Relaxed structures: ScGa3Al3N7

The amount of Zn in ScGa3Al3N7 was varied, by putting it in place of one Ga atom (site 2 of 3) in cells of 56 and 28 atoms. In each cell the atoms and the lattice relaxed.

ScGa3Al3N7 (R3m), relaxed in r2SCAN+D3(BJ)-ATM:
{"group": "R3m", "cell": {"a": 2.957, "c": 50.575}, "sites": [["Al", "3a", 0, 0, 0.3557], ["Al", "3a", 0, 0, 0.5013], ["Al", "3a", 0, 0, 0.6433], ["Ga", "3a", 0, 0, 0.0694], ["Ga", "3a", 0, 0, 0.215], ["Ga", "3a", 0, 0, 0.9298], ["N", "3a", 0, 0, 0.1456], ["N", "3a", 0, 0, 0.2874], ["N", "3a", 0, 0, 0.4262], ["N", "3a", 0, 0, 0.5723], ["N", "3a", 0, 0, 0.7115], ["N", "3a", 0, 0, 0.8572], ["N", "3a", 0, 0, 0.9995], ["Sc", "3a", 0, 0, 0.7858]]}

Zn substituting for Ga (site 2 of 3) in ScGa3Al3N7 (R3m), 8.33% Zn, relaxed in r2SCAN:
{"group": "R3m", "cell": {"a": 5.926, "c": 50.826}, "sites": [["Al", "3a", 0, 0, 0.3558], ["Al", "3a", 0, 0, 0.5009], ["Al", "3a", 0, 0, 0.6435], ["Al", "9b", 0.1667, 0.3333, 0.6892], ["Al", "9b", 0.1667, 0.3335, 0.9768], ["Al", "9b", 0.1674, 0.3348, 0.8347], ["Ga", "3a", 0, 0, 0.0694], ["Ga", "3a", 0, 0, 0.9302], ["Ga", "9b", 0.0005, 0.5003, 0.9297], ["Ga", "9b", 0.0009, 0.5004, 0.2146], ["Ga", "9b", 0.1668, 0.3335, 0.4027], ["N", "3a", 0, 0, 0.1456], ["N", "3a", 0, 0, 0.2875], ["N", "3a", 0, 0, 0.4262], ["N", "3a", 0, 0, 0.5724], ["N", "3a", 0, 0, 0.7115], ["N", "3a", 0, 0, 0.8571], ["N", "3a", 0, 0, 0.9996], ["N", "9b", 0.0004, 0.5002, 0.9996], ["N", "9b", 0.0012, 0.5006, 0.2878], ["N", "9b", 0.0072, 0.5036, 0.5729], ["N", "9b", 0.1667, 0.3334, 0.0449], ["N", "9b", 0.1668, 0.3336, 0.7595], ["N", "9b", 0.1669, 0.3339, 0.4786], ["N", "9b", 0.1701, 0.3401, 0.19], ["Sc", "3a", 0, 0, 0.7858], ["Sc", "9b", 0.1667, 0.3334, 0.119], ["Zn", "3a", 0, 0, 0.2147]]}

Zn substituting for Ga (site 2 of 3) in ScGa3Al3N7 (R3m), 8.33% Zn, relaxed in PBEsol:
{"group": "R3m", "cell": {"a": 5.927, "c": 50.789}, "sites": [["Al", "3a", 0, 0, 0.356], ["Al", "3a", 0, 0, 0.5007], ["Al", "3a", 0, 0, 0.6435], ["Al", "9b", 0.1667, 0.3333, 0.6893], ["Al", "9b", 0.1667, 0.3335, 0.9769], ["Al", "9b", 0.1674, 0.3348, 0.8345], ["Ga", "3a", 0, 0, 0.0696], ["Ga", "3a", 0, 0, 0.9301], ["Ga", "9b", 0.0006, 0.5003, 0.9297], ["Ga", "9b", 0.0008, 0.5004, 0.2145], ["Ga", "9b", 0.1668, 0.3335, 0.4029], ["N", "3a", 0, 0, 0.1454], ["N", "3a", 0, 0, 0.2875], ["N", "3a", 0, 0, 0.4264], ["N", "3a", 0, 0, 0.5723], ["N", "3a", 0, 0, 0.7116], ["N", "3a", 0, 0, 0.8569], ["N", "3a", 0, 0, 0.9996], ["N", "9b", 0.0003, 0.5002, 0.9997], ["N", "9b", 0.0012, 0.5006, 0.2877], ["N", "9b", 0.0068, 0.5034, 0.5728], ["N", "9b", 0.1667, 0.3334, 0.045], ["N", "9b", 0.1668, 0.3336, 0.7597], ["N", "9b", 0.1669, 0.3339, 0.4784], ["N", "9b", 0.1699, 0.3398, 0.1898], ["Sc", "3a", 0, 0, 0.7858], ["Sc", "9b", 0.1667, 0.3334, 0.119], ["Zn", "3a", 0, 0, 0.2146]]}

Zn substituting for Ga (site 2 of 3) in ScGa3Al3N7 (R3m), 8.33% Zn, relaxed in r2SCAN+D3(BJ)-ATM:
{"group": "R3m", "cell": {"a": 5.912, "c": 50.706}, "sites": [["Al", "3a", 0, 0, 0.3558], ["Al", "3a", 0, 0, 0.5009], ["Al", "3a", 0, 0, 0.6435], ["Al", "9b", 0.1667, 0.3333, 0.6892], ["Al", "9b", 0.1667, 0.3335, 0.9768], ["Al", "9b", 0.1674, 0.3348, 0.8347], ["Ga", "3a", 0, 0, 0.0694], ["Ga", "3a", 0, 0, 0.9302], ["Ga", "9b", 0.0005, 0.5003, 0.9298], ["Ga", "9b", 0.0009, 0.5004, 0.2146], ["Ga", "9b", 0.1667, 0.3335, 0.4027], ["N", "3a", 0, 0, 0.1456], ["N", "3a", 0, 0, 0.2875], ["N", "3a", 0, 0, 0.4262], ["N", "3a", 0, 0, 0.5724], ["N", "3a", 0, 0, 0.7115], ["N", "3a", 0, 0, 0.8571], ["N", "3a", 0, 0, 0.9996], ["N", "9b", 0.0003, 0.5002, 0.9996], ["N", "9b", 0.0012, 0.5006, 0.2878], ["N", "9b", 0.0071, 0.5036, 0.5729], ["N", "9b", 0.1667, 0.3334, 0.0448], ["N", "9b", 0.1668, 0.3335, 0.7594], ["N", "9b", 0.1669, 0.3339, 0.4787], ["N", "9b", 0.17, 0.34, 0.19], ["Sc", "3a", 0, 0, 0.7858], ["Sc", "9b", 0.1667, 0.3334, 0.119], ["Zn", "3a", 0, 0, 0.2147]]}

Zn substituting for Ga (site 2 of 3) in ScGa3Al3N7 (R3m), 16.7% Zn, spin-polarized, relaxed in r2SCAN:
28
Lattice="2.965 0 0 -1.4825 -2.5678 0 0 -1.7119 -33.9517" pbc="T T T"
Al 1.483 -2.568 -32.812
N 0 -3.424 -31.698
Ga 0 -1.712 -30.407
N 1.483 -2.568 -29.268
Zn 0 -3.424 -27.884
N 0 -1.712 -26.567
Al 1.483 -2.568 -25.498
N 0 -3.424 -24.317
Sc 0 -1.712 -22.998
N 1.483 -2.568 -21.653
Ga 0 -3.424 -20.47
N 0 -1.712 -19.216
Al 1.483 -2.568 -18.086
N 1.483 -0.856 -16.917
Al 0 -1.712 -15.766
N 1.483 -2.568 -14.619
Ga 1.483 -0.856 -13.389
N 0 -1.712 -12.162
Ga 1.483 -2.568 -10.948
N 1.483 -0.856 -9.705
Al 0 -1.712 -8.567
N 1.483 -2.568 -7.433
Sc 1.483 -0.856 -6.091
N 0 -1.712 -4.762
Ga 1.483 -2.568 -3.571
N 1.483 -0.856 -2.326
Al 0 -1.712 -1.186
N 1.483 -2.568 -0.032

Zn substituting for Ga (site 2 of 3) in ScGa3Al3N7 (R3m), 16.7% Zn, spin-polarized, relaxed in PBEsol:
28
Lattice="2.9672 0 0 -1.4836 -2.5697 0 0 -1.7131 -33.866" pbc="T T T"
Al 1.484 -2.57 -32.708
N 0 -3.426 -31.608
Ga 0 -1.713 -30.3
N 1.484 -2.57 -29.176
Zn 0 -3.426 -27.808
N 0 -1.713 -26.502
Al 1.484 -2.57 -25.445
N 0 -3.426 -24.26
Sc 0 -1.713 -22.959
N 1.484 -2.57 -21.625
Ga 0 -3.426 -20.446
N 0 -1.713 -19.187
Al 1.484 -2.57 -18.059
N 1.484 -0.857 -16.889
Al 0 -1.713 -15.737
N 1.484 -2.57 -14.59
Ga 1.484 -0.857 -13.358
N 0 -1.713 -12.131
Ga 1.484 -2.57 -10.915
N 1.484 -0.857 -9.671
Al 0 -1.713 -8.532
N 1.484 -2.57 -7.397
Sc 1.484 -0.857 -6.068
N 0 -1.713 -4.752
Ga 1.484 -2.57 -3.561
N 1.484 -0.857 -2.314
Al 0 -1.713 -1.171
N 1.484 -2.57 -0.022

Zn substituting for Ga (site 2 of 3) in ScGa3Al3N7 (R3m), 16.7% Zn, spin-polarized, relaxed in r2SCAN+D3(BJ)-ATM:
28
Lattice="2.9579 0 0 -1.479 -2.5616 0 0 -1.7078 -33.8717" pbc="T T T"
Al 1.479 -2.562 -32.735
N 0 -3.416 -31.621
Ga 0 -1.708 -30.336
N 1.479 -2.562 -29.196
Zn 0 -3.416 -27.819
N 0 -1.708 -26.507
Al 1.479 -2.562 -25.439
N 0 -3.416 -24.262
Sc 0 -1.708 -22.945
N 1.479 -2.562 -21.602
Ga 0 -3.416 -20.421
N 0 -1.708 -19.17
Al 1.479 -2.562 -18.043
N 1.479 -0.854 -16.878
Al 0 -1.708 -15.729
N 1.479 -2.562 -14.586
Ga 1.479 -0.854 -13.358
N 0 -1.708 -12.135
Ga 1.479 -2.562 -10.922
N 1.479 -0.854 -9.683
Al 0 -1.708 -8.547
N 1.479 -2.562 -7.416
Sc 1.479 -0.854 -6.077
N 0 -1.708 -4.749
Ga 1.479 -2.562 -3.561
N 1.479 -0.854 -2.319
Al 0 -1.708 -1.182
N 1.479 -2.562 -0.03
